Relaxed structures: Hg2Zn4SeTe5

One point defect at a time was put into Hg2Zn4SeTe5: Zn vacancy (site 3 of 4); Te-on-Hg antisite (next to 2 Se and 2 Te). The perfect cell has 36 atoms. Its lattice was held, and the atoms relaxed.

A neutral Zn vacancy (site 3 of 4) in Hg2Zn4SeTe5 (Cm), 36-atom cell, relaxed in r2SCAN (our DFT code):
35
Lattice="-7.2608 6.5688 0.022 7.2608 6.5688 -0.022 5.3144 0 -11.2394" pbc="T T T"
Zn 7.333 6.615 -10.298
Zn 0.072 8.713 -10.277
Te 4.802 10.948 -9.87
Te 4.687 2.188 -9.833
Te 4.687 6.57 -9.833
Zn 3.94 4.379 -8.478
Zn 4.008 8.824 -8.548
Zn 4.008 13.072 -8.548
Te 1.367 4.379 -8.03
Te 8.671 6.571 -7.962
Te 1.411 8.756 -7.94
Zn 0.815 2.249 -6.581
Zn 0.815 6.509 -6.581
Zn 0.798 10.948 -6.534
Te 5.404 4.379 -6.262
Te -1.855 6.56 -6.254
Te 5.406 8.767 -6.276
Hg 4.526 2.179 -4.726
Hg 4.526 6.58 -4.726
Hg 4.478 10.948 -4.729
Se 1.882 2.19 -4.353
Se 1.882 6.568 -4.353
Se 1.849 10.948 -4.312
Hg 1.28 4.379 -2.865
Hg -5.858 6.613 -2.715
Hg 1.403 8.715 -2.737
Te -1.469 4.379 -2.197
Te 5.839 6.558 -2.235
Te -1.422 8.769 -2.214
Zn 5.186 8.726 -0.855
Zn -2.074 6.601 -0.833
Zn -1.991 10.948 -0.78
Te 2.656 4.379 -0.378
Te 2.642 8.867 -0.261
Te -4.619 6.46 -0.239

A neutral Zn vacancy (site 3 of 4) in Hg2Zn4SeTe5 (Cm), 36-atom cell, relaxed in PBEsol (our DFT code):
35
Lattice="-7.2041 6.519 0.0173 7.2041 6.519 -0.0173 5.2661 0 -11.1351" pbc="T T T"
Zn 7.269 6.574 -10.208
Zn 0.065 8.637 -10.19
Te 4.827 10.865 -9.787
Te 4.645 2.172 -9.74
Te 4.645 6.52 -9.74
Zn 3.975 8.768 -8.48
Zn 3.975 12.962 -8.48
Zn 3.89 4.346 -8.4
Te 1.32 4.346 -8.007
Te 8.603 6.521 -7.889
Te 1.398 8.69 -7.872
Zn 0.809 2.239 -6.527
Zn 0.809 6.453 -6.527
Zn 0.785 10.865 -6.475
Te 5.353 4.346 -6.204
Te -1.841 6.513 -6.203
Te 5.363 8.698 -6.22
Hg 4.488 2.161 -4.681
Hg 4.488 6.531 -4.681
Hg 4.452 10.865 -4.686
Se 1.868 2.17 -4.303
Se 1.868 6.522 -4.303
Se 1.841 10.865 -4.263
Hg 1.274 4.346 -2.837
Hg -5.827 6.555 -2.694
Hg 1.377 8.656 -2.711
Te -1.455 4.346 -2.176
Te 5.788 6.51 -2.206
Te -1.416 8.701 -2.189
Zn -2.074 6.548 -0.821
Zn 5.13 8.663 -0.839
Zn -1.967 10.865 -0.754
Te 2.64 4.346 -0.369
Te -4.601 6.37 -0.219
Te 2.603 8.841 -0.236

A neutral Zn vacancy (site 3 of 4) in Hg2Zn4SeTe5 (Cm), 36-atom cell, relaxed in LDA (CP2K):
35
Lattice="-7.1561 6.4735 0.0181 7.1561 6.4735 -0.0181 5.2323 0 -11.0654" pbc="T T T"
Zn 7.223 6.529 -10.144
Zn 0.066 8.576 -10.125
Te 4.618 2.157 -9.678
Te 4.618 6.474 -9.678
Te 4.805 10.789 -9.726
Zn 3.955 8.706 -8.425
Zn 3.955 12.872 -8.425
Zn 3.873 4.316 -8.344
Te 1.315 4.316 -7.957
Te 8.55 6.475 -7.841
Te 1.394 8.63 -7.823
Zn 0.801 2.219 -6.491
Zn 0.801 6.412 -6.491
Zn 0.778 10.789 -6.44
Te 5.319 4.316 -6.161
Te -1.827 6.467 -6.162
Te 5.329 8.637 -6.18
Hg 4.448 2.145 -4.645
Hg 4.448 6.486 -4.645
Hg 4.417 10.789 -4.648
Se 1.848 2.155 -4.28
Se 1.848 6.477 -4.28
Se 1.823 10.789 -4.239
Hg 1.276 4.316 -2.826
Hg -5.79 6.507 -2.692
Hg 1.366 8.598 -2.711
Te -1.44 4.316 -2.158
Te 5.748 6.466 -2.187
Te -1.408 8.638 -2.169
Zn -2.058 6.497 -0.812
Zn 5.098 8.607 -0.83
Zn -1.95 10.789 -0.75
Te 2.626 4.316 -0.365
Te -4.572 6.32 -0.217
Te 2.584 8.785 -0.235

A neutral Te-on-Hg antisite (next to 2 Se and 2 Te) in Hg2Zn4SeTe5 (Cm), 36-atom cell, relaxed in r2SCAN (our DFT code):
36
Lattice="-7.2608 6.5688 0.022 7.2608 6.5688 -0.022 5.3144 0 -11.2394" pbc="T T T"
Zn 0.079 4.401 -10.209
Zn 7.263 6.689 -10.216
Zn 0.058 8.743 -10.131
Te 4.687 2.226 -9.825
Te 4.662 6.617 -9.802
Te 4.702 11.004 -9.848
Zn 4.031 0.037 -8.484
Zn 4.032 4.4 -8.463
Zn 4.036 8.834 -8.48
Te 8.69 6.581 -7.988
Te 1.442 4.426 -7.926
Te 1.455 8.794 -7.895
Zn 0.82 2.215 -6.619
Zn 0.859 6.637 -6.505
Zn 0.792 10.986 -6.535
Te -1.799 6.667 -6.26
Te 5.456 8.833 -6.269
Te 5.422 4.5 -6.237
Hg 4.559 2.306 -4.772
Hg 4.35 6.729 -4.821
Hg 4.562 11.064 -4.827
Se 1.95 1.818 -4.502
Se 1.932 10.906 -4.366
Se 1.832 6.477 -4.327
Hg 1.294 8.652 -3.017
Hg 1.189 12.907 -2.77
Te 1.127 3.544 -2.446
Te 5.73 6.632 -2.277
Te -1.442 8.839 -2.227
Te -1.608 4.415 -2.133
Zn 5.277 4.456 -0.886
Zn -2.005 6.709 -0.81
Zn 5.176 8.749 -0.798
Te 2.581 8.793 -0.405
Te -4.6 6.597 -0.333
Te 2.708 4.408 -0.148

A neutral Te-on-Hg antisite (next to 2 Se and 2 Te) in Hg2Zn4SeTe5 (Cm), 36-atom cell, relaxed in PBEsol (our DFT code):
36
Lattice="-7.2041 6.519 0.0173 7.2041 6.519 -0.0173 5.2661 0 -11.1351" pbc="T T T"
Zn 0.069 4.371 -10.123
Zn 7.195 6.643 -10.123
Zn 0.053 8.674 -10.042
Te 4.657 10.922 -9.761
Te 4.647 2.209 -9.738
Te 4.614 6.568 -9.708
Zn 3.991 0.038 -8.409
Zn 3.991 4.364 -8.388
Zn 3.992 8.771 -8.403
Te 1.42 4.396 -7.856
Te 8.613 6.529 -7.909
Te 1.433 8.72 -7.815
Zn 0.794 2.2 -6.565
Zn 0.781 10.899 -6.474
Zn 0.858 6.579 -6.425
Te 5.373 4.47 -6.179
Te -1.786 6.603 -6.207
Te 5.396 8.761 -6.204
Hg 4.309 6.666 -4.765
Hg 4.524 10.971 -4.764
Hg 4.541 2.274 -4.738
Se 1.945 1.809 -4.464
Se 1.914 10.827 -4.315
Se 1.807 6.386 -4.244
Hg 1.293 8.589 -2.998
Hg 1.19 12.842 -2.756
Te 1.119 3.51 -2.423
Te 5.691 6.594 -2.264
Te -1.421 8.781 -2.219
Te -1.606 4.39 -2.111
Zn 5.239 4.432 -0.885
Zn -1.986 6.671 -0.808
Zn 5.134 8.686 -0.79
Te 2.555 8.73 -0.41
Te -4.565 6.55 -0.341
Te 2.696 4.376 -0.138

A neutral Te-on-Hg antisite (next to 2 Se and 2 Te) in Hg2Zn4SeTe5 (Cm), 36-atom cell, relaxed in LDA (CP2K):
36
Lattice="-7.1561 6.4735 0.0181 7.1561 6.4735 -0.0181 5.2323 0 -11.0654" pbc="T T T"
Zn 0.07 4.347 -10.057
Zn 7.149 6.598 -10.064
Zn 0.058 8.622 -9.977
Te 4.619 2.196 -9.678
Te 4.63 10.846 -9.691
Te 4.586 6.522 -9.648
Zn 3.967 0.043 -8.355
Zn 3.967 4.334 -8.336
Zn 3.969 8.706 -8.345
Te 8.557 6.486 -7.865
Te 1.413 4.37 -7.807
Te 1.426 8.659 -7.762
Zn 0.776 2.189 -6.539
Zn 0.854 6.532 -6.381
Zn 0.77 10.826 -6.442
Te -1.769 6.556 -6.17
Te 5.355 8.689 -6.158
Te 5.336 4.439 -6.14
Hg 4.513 2.254 -4.697
Hg 4.274 6.602 -4.707
Hg 4.469 10.893 -4.74
Se 1.937 1.773 -4.466
Se 1.885 10.756 -4.294
Se 1.78 6.327 -4.208
Hg 1.299 8.535 -2.983
Hg 1.192 12.766 -2.74
Te 1.123 3.481 -2.438
Te 5.654 6.546 -2.237
Te -1.403 8.721 -2.196
Te -1.608 4.362 -2.106
Zn 5.209 4.398 -0.869
Zn -1.965 6.618 -0.806
Zn 5.1 8.633 -0.785
Te 2.539 8.676 -0.406
Te -4.527 6.509 -0.333
Te 2.684 4.353 -0.136
